Relaxed structures: TlTaS3

In TlTaS3, every Ta atom was replaced by Nb or Sb. Each began in the structure of TlTaS3, and the atoms and the lattice relaxed within its symmetry.

TlTaS3 (Pnma), relaxed in r2SCAN (VASP):
{"group": "Pnma", "cell": {"a": 9.335, "b": 3.52, "c": 14.458}, "sites": [["S", "4c", 0.021, 0.25, 0.4016], ["S", "4c", 0.1917, 0.25, 0.0001], ["S", "4c", 0.2455, 0.75, 0.2127], ["Ta", "4c", 0.1611, 0.25, 0.5698], ["Tl", "4c", 0.0259, 0.75, 0.8277]]}

TlNbS3 (Pnma), relaxed in PBE (VASP):
{"group": "Pnma", "cell": {"a": 9.4, "b": 3.516, "c": 14.625}, "sites": [["Nb", "4c", 0.1597, 0.25, 0.5731], ["S", "4c", 0.022, 0.25, 0.4022], ["S", "4c", 0.1923, 0.25, 0.0023], ["S", "4c", 0.2468, 0.75, 0.2146], ["Tl", "4c", 0.0202, 0.75, 0.8314]]}

TlSbS3 (Pnma), relaxed in PBE (VASP):
{"group": "Pnma", "cell": {"a": 8.848, "b": 3.774, "c": 15.478}, "sites": [["S", "4c", 0.0312, 0.25, 0.4051], ["S", "4c", 0.1704, 0.25, 0.9958], ["S", "4c", 0.2391, 0.75, 0.2031], ["Sb", "4c", 0.1675, 0.25, 0.557], ["Tl", "4c", 0.0402, 0.75, 0.8202]]}
